Relaxed structures: MgF2

In MgF2, every Mg atom was replaced by Ca, Zn or Cd. Each began in the structure of MgF2, and the atoms and the lattice relaxed within its symmetry.

MgF2 (P42/mnm), relaxed in PBE+D4 (CP2K):
{"group": "P4_2/mnm", "cell": {"a": 4.685, "c": 3.136}, "sites": [["F", "4f", 0.1961, 0.8039, 0.5], ["Mg", "2a", 0, 0, 0]]}

CaF2 (P42/mnm), relaxed in PBE+D4 (CP2K):
{"group": "P4_2/mnm", "cell": {"a": 5.226, "c": 3.617}, "sites": [["Ca", "2a", 0, 0, 0], ["F", "4f", 0.1922, 0.8078, 0.5]]}

ZnF2 (P42/mnm), relaxed in PBE+D4 (CP2K):
{"group": "P4_2/mnm", "cell": {"a": 4.763, "c": 3.192}, "sites": [["F", "4f", 0.196, 0.804, 0.5], ["Zn", "2a", 0, 0, 0]]}

CdF2 (P42/mnm), relaxed in PBE+D4 (CP2K):
{"group": "P4_2/mnm", "cell": {"a": 5.16, "c": 3.6}, "sites": [["Cd", "2a", 0, 0, 0], ["F", "4f", 0.1923, 0.8077, 0.5]]}
